Crystal record: Nb2CuSi2 (Immm)

Nb2CuSi2 was built from Nb2NiSi2 (Immm) by replacing Ni by Cu.

The geometry is from r2SCAN (our DFT code, 500 eV cutoff) under symmetry constraints. Values from the hybrid HSE06 (our DFT code) follow a separate relaxation.

Computing times, on virtual CPUs of a shared AMD EPYC server
Method | k-points | One run
r2SCAN (our DFT code) | 13×13×13 | 93 s on 1 CPU
MS-PBEl (VASP) | 13×13×13 | not given
HISS (our DFT code) | 11×11×11 | 41 s on 8 CPUs
HSE06 (our DFT code) | 11×11×11 | 36 s on 8 CPUs
One run is the wall time to compute the 5-atom cell from scratch, at fixed geometry with those k-points, plus any analysis of its bands, orbitals and charges, which differs between methods.

The plasma energy is the unscreened one, from the bands' slopes on the Fermi surface, which was sampled on a fine grid of its own, and not on the k-mesh. It is not the plasmon's energy, which is shifted by transitions between bands. Among metals that have been measured, Drude fits to optical data mostly come within 10% of such values for simple and noble metals. They are up to about 40% lower for transition metals and their compounds, and lower still for strongly correlated ones. The mean over directions is a root mean square. The resistivity is only the part that phonons cause in a perfect, ordered crystal, by the Boltzmann equation with harmonic phonons and no thermal expansion. In tests, half of 74 compounds measured 1.1 to 2 times r2SCAN's value, or 1.2 to 2.1 times PBEsol's, in part from their defects. A quarter measured more, carbides often several times as much, and a few about a third less than was computed. The mean over directions is the inverse of the mean conductivity, and is near a polycrystal's value. HSE06 tends to make a metal's bands too wide and its moments too large, so a GGA is often nearer to measurement.

Formation energy (eV/atom): r2SCAN gives −0.554, HSE06 gives −0.579
Volume per atom (Å³): r2SCAN gives 14.50, HSE06 gives 14.46
Resistivity from phonons at 300 K (mean over directions), in μΩ cm: r2SCAN gives 23.6
Drude plasma energy (mean over directions), in eV: r2SCAN gives 4.26

It has no band gap in r2SCAN, and the states at the Fermi level are mainly Nb d. It has none in HISS or HSE06 either.

At 0 K, r2SCAN finds no imaginary vibration in a supercell of 320 atoms.

The crystal is orthorhombic (Immm). Its primitive cell in extended XYZ format, in Å:
5
Lattice="-1.846 2.5764 3.8118 1.846 -2.5764 3.8118 1.846 2.5764 -3.8118" pbc="T T T"
Si 0 1.384 0
Si 0 3.769 0
Cu 1.846 0 0
Nb 0 0 2.29
Nb 0 0 5.334